Crystal record: Sc4ZrS (C2/c)

Sc4ZrS was modelled from Sc4ZrO (C2/c) by replacing O by S.

The geometry is from r2SCAN (VASP, 520 eV cutoff) under symmetry constraints. Values from PBEsol (VASP) and the machine-learned potential MACE-MPA-0 follow a separate relaxation.

Computing times, on virtual CPUs of a shared Intel Xeon server
Method | k-points | One run
r2SCAN (VASP) | 7×7×6 | 4.9 min on 16 CPUs
PBEsol (VASP) | 7×7×6 | 3.4 min on 12 CPUs
MACE-MPA-0 | n/a | under 1 s on 1 CPU
One run is the wall time to compute the 12-atom cell from scratch, at fixed geometry with those k-points, plus any analysis of its bands, orbitals and charges, which differs between methods.

The formation energy's elemental references include the S8 molecule. The density of states is a broadened average over interpolated bands, and can be 20% or more from the value at the Fermi level itself.

Property | r2SCAN | PBEsol | MACE-MPA-0
Formation energy (eV/atom) | −0.638 | −0.596 | −0.542
Volume per atom (Å³) | 23.10 | 22.02 | 23.06
Bulk modulus (GPa) | n/a | n/a | 65
Density of states within 0.4 eV of E_F (states/eV per atom) | 0.96 | 1.03 | n/a

It has no band gap in r2SCAN, and the states at the Fermi level are mainly Sc d.

At 0 K, MACE-MPA-0 finds no imaginary vibration in a supercell of 24 atoms.

The crystal is monoclinic (C2/c). Its primitive cell in extended XYZ format, in Å:
12
Lattice="7.6161 -2.9636 -0.0423 7.6161 2.9636 -0.0423 -1.6646 0 6.1493" pbc="T T T"
S 2.976 1.482 3.054
S 3.808 -1.482 -0.021
Sc 8.232 -2.398 2.732
Sc 5.336 2.398 3.333
Sc 6.168 -2.398 0.258
Sc 7.399 2.398 5.807
Sc 10.23 -0.534 0.749
Sc 3.337 0.534 5.316
Sc 4.17 -0.534 2.241
Sc 9.398 0.534 3.824
Zr 6.368 -0.534 4.57
Zr 7.2 0.534 1.495